Relaxed structures: AgBC4N4

In AgBC4N4, one N atom in 16 was replaced by Ni or Br. All runs used one cell of 40 atoms, in which the atoms and the lattice relaxed.

Ni substituting for N in AgBC4N4 (P-43m), 1 in 16, spin-polarized, relaxed in r2SCAN:
{"group": "R3m", "cell": {"a": 16.261, "c": 9.673}, "sites": [["Ag", "3a", 0, 0, 0.8682], ["Ag", "9b", 0.1727, 0.3454, 0.3417], ["B", "3a", 0, 0, 0.466], ["B", "9b", 0.1727, 0.3453, 0.8531], ["C", "3a", 0, 0, 0.3021], ["C", "9b", 0.0997, 0.5499, 0.5428], ["C", "9b", 0.105, 0.0525, 0.5259], ["C", "9b", 0.1817, 0.3633, 0.6915], ["C", "18c", 0.1144, 0.3898, 0.918], ["N", "9b", 0.0762, 0.1523, 0.8877], ["N", "9b", 0.1814, 0.0907, 0.569], ["N", "9b", 0.1873, 0.3746, 0.5736], ["N", "18c", 0.0179, 0.263, 0.2943], ["Ni", "3a", 0, 0, 0.1334]]}

Ni substituting for N in AgBC4N4 (P-43m), 1 in 16, spin-polarized, relaxed in PBEsol:
{"group": "R3m", "cell": {"a": 16.181, "c": 9.744}, "sites": [["Ag", "3a", 0, 0, 0.9003], ["Ag", "9b", 0.1695, 0.3389, 0.3385], ["B", "3a", 0, 0, 0.4904], ["B", "9b", 0.1707, 0.3414, 0.8446], ["C", "3a", 0, 0, 0.3277], ["C", "9b", 0.1019, 0.551, 0.5491], ["C", "9b", 0.106, 0.053, 0.5464], ["C", "9b", 0.1744, 0.3488, 0.6827], ["C", "18c", 0.1147, 0.3903, 0.9031], ["N", "9b", 0.0751, 0.1503, 0.9044], ["N", "9b", 0.1763, 0.3526, 0.564], ["N", "9b", 0.1845, 0.0922, 0.5847], ["N", "18c", 0.02, 0.2612, 0.2765], ["Ni", "3a", 0, 0, 0.1606]]}

Ni substituting for N in AgBC4N4 (P-43m), 1 in 16, spin-polarized, relaxed in r2SCAN+rVV10:
{"group": "R3m", "cell": {"a": 16.095, "c": 9.419}, "sites": [["Ag", "3a", 0, 0, 0.8322], ["Ag", "9b", 0.175, 0.3499, 0.3464], ["B", "3a", 0, 0, 0.4457], ["B", "9b", 0.1742, 0.3484, 0.8611], ["C", "3a", 0, 0, 0.2774], ["C", "9b", 0.0985, 0.5493, 0.5357], ["C", "9b", 0.1051, 0.0526, 0.5103], ["C", "9b", 0.1882, 0.3765, 0.6984], ["C", "18c", 0.1128, 0.389, 0.9322], ["N", "9b", 0.0762, 0.1523, 0.8695], ["N", "9b", 0.1809, 0.0904, 0.5596], ["N", "9b", 0.1971, 0.3943, 0.579], ["N", "18c", 0.0186, 0.2674, 0.3113], ["Ni", "3a", 0, 0, 0.1037]]}

Br substituting for N in AgBC4N4 (P-43m), 1 in 16, relaxed in r2SCAN:
40
Lattice="5.3835 5.7279 5.8979 -5.5296 5.8026 -5.8202 -5.506 -5.6537 5.9343" pbc="T T T"
B -2.907 2.919 -2.926
C -3.868 3.73 -1.963
C -2.062 7.704 -1.655
N -4.546 4.318 -1.242
N -1.468 6.866 -1.129
Ag -5.715 0.228 0.082
Ag -5.72 5.6 0.145
Br -9.066 1.84 0.993
N -1.223 10.329 1.288
N -6.993 -1.04 1.4
N -4.522 1.575 1.437
N -0.962 4.174 1.417
N -6.798 4.563 1.8
C -1.919 9.667 1.92
C 1.657 7.676 2.025
C -7.586 -1.741 2.093
C -3.775 2.126 2.117
C -1.689 3.63 2.125
C 1.515 2.014 2.656
B -2.745 2.89 3.046
B 2.636 2.983 3.369
C -3.63 -1.886 3.652
C -1.979 7.793 3.699
C -7.412 -3.594 3.886
C -3.542 3.951 3.913
C -2.044 1.855 4.014
C 1.839 3.932 4.344
N -4.282 -1.248 4.354
N -1.361 7.09 4.369
N -6.688 -4.221 4.523
N -4.142 4.7 4.548
N -1.57 1.091 4.731
N 1.211 4.629 5.013
Ag -5.674 5.8 5.681
Ag -5.472 -0.11 5.839
N 1.122 1.344 7.019
N -4.403 1.317 7.238
C 1.762 2.038 7.678
C -1.913 -1.822 8.379
B 2.664 2.942 8.614

Br substituting for N in AgBC4N4 (P-43m), 1 in 16, relaxed in PBEsol:
40
Lattice="5.5313 5.61 5.8488 -5.6639 5.7164 -5.8199 -5.5538 -5.5852 5.837" pbc="T T T"
B -2.909 2.905 -2.917
C -3.863 3.732 -1.967
C -1.966 7.634 -1.703
N -4.551 4.336 -1.257
N -1.31 6.874 -1.122
Ag -5.735 0.185 -0.014
Ag -5.779 5.604 0.034
Br -9.429 1.794 0.86
N -7.017 -1.013 1.298
N -4.487 1.406 1.324
N -1.116 4.243 1.329
N -6.955 4.424 1.465
C -7.622 -1.707 1.999
C -3.773 1.991 2.022
C -1.815 3.646 2.033
C 1.787 7.549 1.999
C 1.681 1.801 2.689
B -2.802 2.821 2.953
B 2.789 2.872 3.259
C -3.682 -1.874 3.703
C -1.99 7.633 3.711
C -7.486 -3.559 3.802
C -3.676 3.808 3.827
C -1.996 1.853 3.907
C 1.914 3.817 4.161
N -4.339 -1.223 4.4
N -1.336 6.965 4.394
N -4.341 4.51 4.464
N -1.415 1.144 4.614
N 1.203 4.499 4.773
Ag -5.523 -0.054 5.803
N 4.329 4.414 7.038
N 1.177 1.221 7.06
N -4.347 1.252 7.131
C 1.842 1.909 7.714
C 3.662 3.747 7.71
C -1.892 -1.874 8.091
B 2.754 2.829 8.621
N -1.257 1.388 10.293
Ag -0.161 -0.103 11.372
